Relaxed structures: In3Ga5N8

The amount of Zn in In3Ga5N8 was varied, by putting it in place of one In atom (site 2 of 3) in cells of 48 and 32 atoms. In each cell the atoms and the lattice relaxed.

In3Ga5N8 (P3m1), relaxed in PBE (VASP):
{"group": "P3m1", "cell": {"a": 3.351, "c": 21.972}, "sites": [["Ga", "1a", 0, 0, 0.123], ["Ga", "1a", 0, 0, 0.6331], ["Ga", "1c", "2/3", "1/3", 0.0055], ["Ga", "1c", "2/3", "1/3", 0.2403], ["Ga", "1c", "2/3", "1/3", 0.7504], ["In", "1a", 0, 0, 0.3675], ["In", "1a", 0, 0, 0.8777], ["In", "1c", "2/3", "1/3", 0.5052], ["N", "1a", 0, 0, 0.2125], ["N", "1a", 0, 0, 0.466], ["N", "1a", 0, 0, 0.7227], ["N", "1a", 0, 0, 0.9777], ["N", "1c", "2/3", "1/3", 0.0951], ["N", "1c", "2/3", "1/3", 0.3289], ["N", "1c", "2/3", "1/3", 0.6053], ["N", "1c", "2/3", "1/3", 0.839]]}

Zn substituting for In (site 2 of 3) in In3Ga5N8 (P3m1), 11.1% Zn, spin-polarized, relaxed in PBE (VASP):
{"group": "P31m", "cell": {"a": 5.768, "c": 21.94}, "sites": [["Ga", "1a", 0, 0, 0.2509], ["Ga", "1a", 0, 0, 0.7593], ["Ga", "1a", 0, 0, 0.9946], ["Ga", "2b", "1/3", "2/3", 0.2515], ["Ga", "2b", "1/3", "2/3", 0.7586], ["Ga", "2b", "1/3", "2/3", 0.9946], ["Ga", "3c", 0, 0.6663, 0.8767], ["Ga", "3c", 0, 0.6718, 0.369], ["In", "2b", "1/3", "2/3", 0.4942], ["In", "3c", 0, 0.6663, 0.1229], ["In", "3c", 0, 0.6692, 0.6295], ["N", "1a", 0, 0, 0.1619], ["N", "1a", 0, 0, 0.3987], ["N", "1a", 0, 0, 0.671], ["N", "1a", 0, 0, 0.9047], ["N", "2b", "1/3", "2/3", 0.1623], ["N", "2b", "1/3", "2/3", 0.3952], ["N", "2b", "1/3", "2/3", 0.6697], ["N", "2b", "1/3", "2/3", 0.9048], ["N", "3c", 0, 0.6662, 0.7869], ["N", "3c", 0, 0.6666, 0.0226], ["N", "3c", 0, 0.6674, 0.2786], ["N", "3c", 0, 0.6831, 0.5318], ["Zn", "1a", 0, 0, 0.4931]]}

Zn substituting for In (site 2 of 3) in In3Ga5N8 (P3m1), 16.7% Zn, spin-polarized, relaxed in PBE (VASP):
32
Lattice="3.3279 0 0 -1.664 2.8821 0 0 0 43.724" pbc="T T T"
Ga 1.664 0.961 0.214
N 1.664 0.961 2.179
Ga 0 0 2.804
N 0 0 4.768
Ga 1.664 0.961 5.395
N 1.664 0.961 7.334
In 0 0 8.251
N 0 0 10.393
Zn 1.664 0.961 11.075
N 1.664 0.961 13.115
Ga 0 0 13.652
N 0 0 15.666
Ga 1.664 0.961 16.237
N 1.664 0.961 18.206
In 0 0 19.065
N 0 0 21.269
Ga 1.664 0.961 21.881
N 1.664 0.961 23.855
Ga 0 0 24.468
N 0 0 26.441
Ga 1.664 0.961 27.053
N 1.664 0.961 29.002
In 0 0 29.868
N 0 0 32.029
In 1.664 0.961 32.909
N 1.664 0.961 35.103
Ga 0 0 35.725
N 0 0 37.691
Ga 1.664 0.961 38.312
N 1.664 0.961 40.253
In 0 0 41.123
N 0 0 43.315
